Relaxed structures: IrCo2Ni

The amount of Li in IrCo2Ni was varied, by putting it in place of one Ni atom in cells of 36 and 16 atoms. In each cell the atoms and the lattice relaxed.

Li substituting for Ni in IrCo2Ni (P3m1), 11.1% Li, spin-polarized, relaxed in PBE (VASP):
{"group": "R3m", "cell": {"a": 7.846, "c": 24.59}, "sites": [["Co", "3a", 0, 0, 0.2543], ["Co", "3a", 0, 0, 0.5868], ["Co", "3a", 0, 0, 0.9207], ["Co", "9b", 0.1082, 0.5541, 0.9992], ["Co", "9b", 0.1109, 0.2218, 0.6649], ["Co", "9b", 0.111, 0.222, 0.9992], ["Co", "18c", 0.0001, 0.3322, 0.5875], ["Ir", "9b", 0.1099, 0.5549, 0.1663], ["Ir", "9b", 0.1108, 0.5554, 0.5024], ["Ir", "9b", 0.111, 0.222, 0.1674], ["Li", "3a", 0, 0, 0.7488], ["Ni", "3a", 0, 0, 0.079], ["Ni", "3a", 0, 0, 0.412], ["Ni", "18c", 0.0007, 0.3326, 0.0792]]}

Li substituting for Ni in IrCo2Ni (P3m1), 25% Li, spin-polarized, relaxed in PBE (VASP):
{"group": "P3m1", "cell": {"a": 5.231, "c": 8.197}, "sites": [["Co", "1a", 0, 0, 0.2397], ["Co", "1c", "2/3", "1/3", 0.0006], ["Co", "3d", 0.1669, 0.3338, 0.0057], ["Co", "3d", 0.502, 0.004, 0.2374], ["Ir", "1c", "2/3", "1/3", 0.5075], ["Ir", "3d", 0.1669, 0.3337, 0.4936], ["Li", "1a", 0, 0, 0.7542], ["Ni", "3d", 0.0028, 0.5014, 0.7626]]}
